Relaxed structures: CaV2O6

In CaV2O6, one V atom in 6 was replaced by Ir, Pb or Bi. All runs used one cell of 27 atoms, in which the atoms and the lattice relaxed.

CaV2O6 (C2/m), relaxed in r2SCAN:
{"group": "C2/m", "cell": {"a": 10.115, "b": 3.636, "c": 7.13, "beta": 103.49}, "sites": [["Ca", "2a", 0, 0, 0], ["O", "4i", 0.0902, 0, 0.7283], ["O", "4i", 0.1399, 0.5, 0.1259], ["O", "4i", 0.2458, 0, 0.3962], ["V", "4i", 0.2363, 0, 0.6713]]}

Ir substituting for V in CaV2O6 (C2/m), 1 in 6, relaxed in r2SCAN:
27
Lattice="1.7265 0 -6.8544 5.0816 -5.5784 0.0121 -5.0816 -5.5784 -0.0121" pbc="T T T"
Ca 1.724 -7.459 -6.847
Ca 1.724 -3.698 -6.847
O 2.925 -9.334 -5.961
O 2.91 -5.578 -5.981
O 2.925 -1.823 -5.961
O 0.338 -7.472 -4.974
O 5.423 -5.578 -5.029
O 0.338 -3.685 -4.974
V -1.235 -7.554 -4.589
V 3.859 -5.578 -4.605
V -1.235 -3.603 -4.589
O 3.566 -7.405 -4.158
O 3.566 -3.752 -4.158
O -1.459 -5.578 -4.107
O -1.847 -7.536 -2.718
O 3.289 -5.578 -2.703
O -1.847 -3.621 -2.718
Ir -2.093 -5.578 -2.359
V 2.954 -7.4 -2.219
V 2.954 -3.756 -2.219
O -3.839 -5.578 -1.992
O 1.376 -7.378 -1.843
O 1.376 -3.779 -1.843
O -1.049 -5.578 -0.873
O -1.237 -9.309 -0.808
O -1.237 -1.848 -0.808
Ca 5.083 -5.578 -0.066

Ir substituting for V in CaV2O6 (C2/m), 1 in 6, relaxed in PBEsol:
27
Lattice="1.6341 0 -6.8889 5.3532 -5.554 0.1491 -5.3532 -5.554 -0.1491" pbc="T T T"
O 2.65 -5.554 -5.851
O 2.693 -9.296 -5.831
O 2.693 -1.812 -5.831
O -0.051 -7.442 -5.291
O -0.051 -3.666 -5.291
O 5.274 -5.554 -5.216
V -1.571 -7.527 -4.722
V -1.571 -3.581 -4.722
V 3.77 -5.554 -4.606
O -1.714 -5.554 -4.21
O 3.556 -7.371 -4.114
O 3.556 -3.737 -4.114
O -1.933 -7.5 -2.789
O -1.933 -3.608 -2.789
O 3.469 -5.554 -2.648
Ir -2.132 -5.554 -2.404
V 3.21 -7.367 -2.115
V 3.21 -3.741 -2.115
O -3.835 -5.554 -1.875
O 1.692 -7.344 -1.539
O 1.692 -3.764 -1.539
O -0.916 -5.554 -1.052
O -1.072 -9.269 -0.97
O -1.072 -1.838 -0.97
Ca 0.014 0 -0.056
Ca -0.009 -7.425 -0.003
Ca -0.009 -3.683 -0.003

Ir substituting for V in CaV2O6 (C2/m), 1 in 6, relaxed in HSE06:
27
Lattice="1.6077 0 -6.8718 5.4115 -5.5773 0.1833 -5.4115 -5.5773 -0.1833" pbc="T T T"
O 2.65 -9.313 -5.759
O 2.616 -5.577 -5.776
O 2.65 -1.842 -5.759
O -0.161 -7.48 -5.323
O -0.161 -3.674 -5.323
O 5.233 -5.577 -5.208
V -1.65 -7.556 -4.726
V -1.65 -3.599 -4.726
V 3.759 -5.577 -4.575
O -1.775 -5.577 -4.228
O 3.564 -7.401 -4.08
O 3.564 -3.753 -4.08
O -1.981 -7.538 -2.801
O -1.981 -3.617 -2.801
O 3.498 -5.577 -2.626
Ir -2.136 -5.577 -2.413
V 3.26 -7.396 -2.095
V 3.26 -3.758 -2.095
O -3.818 -5.577 -1.851
O 1.775 -7.367 -1.491
O 1.775 -3.788 -1.491
O -0.891 -5.577 -1.099
O -1.056 -9.309 -1.033
O -1.056 -1.845 -1.033
Ca -5.38 -5.577 -0.23
Ca -0.013 -7.441 -0.011
Ca -0.013 -3.714 -0.011

Pb substituting for V in CaV2O6 (C2/m), 1 in 6, spin-polarized, relaxed in r2SCAN:
27
Lattice="1.7596 0 -7.0323 5.0975 -5.5385 -0.0047 -5.0975 -5.5385 0.0047" pbc="T T T"
Ca 1.854 -7.389 -6.964
Ca 1.854 -3.688 -6.964
Ca 6.682 -5.538 -6.883
O 2.986 -9.302 -6.166
O 3.163 -5.538 -6.223
O 2.986 -1.775 -6.166
O 0.368 -7.52 -5.133
O 0.368 -3.556 -5.133
O 5.514 -5.538 -4.938
V -1.203 -7.403 -4.753
V -1.203 -3.674 -4.753
V 3.899 -5.538 -4.72
O 3.524 -7.357 -4.321
O -1.361 -5.538 -4.266
O 3.524 -3.72 -4.321
O -1.878 -7.508 -2.906
O 3.175 -5.538 -2.878
O -1.878 -3.569 -2.906
V 2.979 -7.338 -2.36
V 2.979 -3.739 -2.36
Pb -2.14 -5.538 -2.195
O 1.432 -7.37 -1.863
O -4.244 -5.538 -1.948
O 1.432 -3.707 -1.863
O -1.132 -9.242 -0.99
O -1.132 -1.835 -0.99
O -1.057 -5.538 -0.526

Pb substituting for V in CaV2O6 (C2/m), 1 in 6, spin-polarized, relaxed in PBEsol:
27
Lattice="1.6847 0 -7.0618 5.2302 -5.5065 0.0828 -5.2302 -5.5065 -0.0828" pbc="T T T"
Ca 1.731 -7.336 -7.046
Ca 1.731 -3.677 -7.046
Ca 6.854 -5.507 -6.801
O 2.865 -9.184 -6.117
O 2.903 -5.507 -6.137
O 2.865 -1.829 -6.117
O 0.163 -7.426 -5.29
O 0.163 -3.587 -5.29
O 5.39 -5.507 -5.101
V -1.39 -7.357 -4.827
V -1.39 -3.656 -4.827
V 3.805 -5.507 -4.727
O -1.643 -5.507 -4.369
O 3.516 -7.32 -4.269
O 3.516 -3.693 -4.269
O -1.811 -7.464 -2.907
O -1.811 -3.55 -2.907
O 3.274 -5.507 -2.828
V 3.152 -7.297 -2.289
V 3.152 -3.716 -2.289
Pb -2.318 -5.507 -2.218
O -4.385 -5.507 -2.025
O 1.637 -7.364 -1.702
O 1.637 -3.649 -1.702
O -1.022 -9.237 -1.043
O -1.022 -1.776 -1.043
O -1.064 -5.507 -0.656

Pb substituting for V in CaV2O6 (C2/m), 1 in 6, spin-polarized, relaxed in HSE06:
27
Lattice="1.645 0 -7.0549 5.3931 -5.5362 0.1523 -5.3931 -5.5362 -0.1523" pbc="T T T"
Ca 1.716 -7.391 -7.003
Ca 1.716 -3.682 -7.003
Ca 6.901 -5.536 -6.794
O 2.777 -9.273 -6.016
O 2.823 -5.536 -6.017
O 2.777 -1.799 -6.016
O -0.06 -7.508 -5.406
O -0.06 -3.564 -5.406
O 5.345 -5.536 -5.151
V -1.568 -7.418 -4.874
V -1.568 -3.655 -4.874
V 3.803 -5.536 -4.684
O -1.698 -5.536 -4.389
O 3.52 -7.352 -4.225
O 3.52 -3.72 -4.225
O -1.934 -7.504 -2.953
O -1.934 -3.568 -2.953
O 3.437 -5.536 -2.75
Pb -2.142 -5.536 -2.268
V 3.25 -7.335 -2.23
V 3.25 -3.737 -2.23
O -4.243 -5.536 -2.034
O 1.76 -7.368 -1.625
O 1.76 -3.704 -1.625
O -1.058 -9.237 -1.114
O -1.058 -1.835 -1.114
O -0.965 -5.536 -0.692

Bi substituting for V in CaV2O6 (C2/m), 1 in 6, relaxed in r2SCAN:
27
Lattice="1.8043 0 -6.9292 5.0865 -5.5587 -0.0447 -5.0865 -5.5587 0.0447" pbc="T T T"
Ca 1.859 -7.414 -6.924
Ca 6.836 -5.559 -6.909
Ca 1.859 -3.703 -6.924
O 3.056 -9.278 -6.083
O 3.108 -5.559 -6.091
O 3.056 -1.84 -6.083
O 0.452 -7.462 -5.024
O 5.557 -5.559 -5.006
O 0.452 -3.655 -5.024
V 3.967 -5.559 -4.659
V -1.121 -7.464 -4.636
V -1.121 -3.654 -4.636
O 3.669 -7.386 -4.222
O -1.391 -5.559 -4.166
O 3.669 -3.731 -4.222
O -1.807 -7.523 -2.788
O 3.192 -5.559 -2.82
O -1.807 -3.595 -2.788
V 2.974 -7.358 -2.314
V 2.974 -3.759 -2.314
Bi -2.303 -5.559 -2.226
O 1.4 -7.409 -1.916
O -4.215 -5.559 -1.935
O 1.4 -3.708 -1.916
O -1.231 -9.271 -0.849
O -1.231 -1.846 -0.849
O -1.102 -5.559 -0.658

Bi substituting for V in CaV2O6 (C2/m), 1 in 6, relaxed in PBEsol:
27
Lattice="1.7201 0 -6.9567 5.2431 -5.5266 0.0577 -5.2431 -5.5266 -0.0577" pbc="T T T"
Ca 1.779 -7.383 -6.948
Ca 6.911 -5.527 -6.852
Ca 1.779 -3.67 -6.948
O 2.923 -9.236 -6.04
O 2.936 -5.527 -6.044
O 2.923 -1.817 -6.04
O 0.212 -7.427 -5.194
O 0.212 -3.626 -5.194
O 5.448 -5.527 -5.09
V -1.343 -7.415 -4.735
V 3.881 -5.527 -4.662
V -1.343 -3.639 -4.735
O -1.593 -5.527 -4.251
O 3.597 -7.348 -4.204
O 3.597 -3.706 -4.204
O -1.81 -7.48 -2.824
O -1.81 -3.573 -2.824
O 3.353 -5.527 -2.747
V 3.12 -7.317 -2.237
Bi -2.32 -5.527 -2.22
V 3.12 -3.736 -2.237
O -4.244 -5.527 -1.981
O 1.56 -7.366 -1.779
O 1.56 -3.688 -1.779
O -1.178 -9.215 -0.911
O -1.178 -1.839 -0.911
O -1.049 -5.527 -0.703

Bi substituting for V in CaV2O6 (C2/m), 1 in 6, relaxed in HSE06:
27
Lattice="1.6715 0 -6.9631 5.3967 -5.5496 0.1333 -5.3967 -5.5496 -0.1333" pbc="T T T"
Ca 1.729 -7.408 -6.956
Ca 1.729 -3.692 -6.956
Ca 7.018 -5.55 -6.796
O 2.822 -9.263 -5.933
O 2.824 -5.55 -5.934
O 2.822 -1.836 -5.933
O -0.013 -7.454 -5.32
O -0.013 -3.646 -5.32
O 5.376 -5.55 -5.158
V -1.522 -7.454 -4.784
V -1.522 -3.646 -4.784
V 3.859 -5.55 -4.637
O -1.733 -5.55 -4.283
O 3.62 -7.376 -4.161
O 3.62 -3.724 -4.161
O -1.895 -7.504 -2.862
O -1.895 -3.595 -2.862
O 3.474 -5.55 -2.701
Bi -2.32 -5.55 -2.255
V 3.248 -7.348 -2.191
V 3.248 -3.751 -2.191
O -4.213 -5.55 -1.95
O 1.73 -7.379 -1.667
O 1.73 -3.72 -1.667
O -1.137 -9.244 -1.01
O -1.137 -1.855 -1.01
O -0.979 -5.55 -0.831
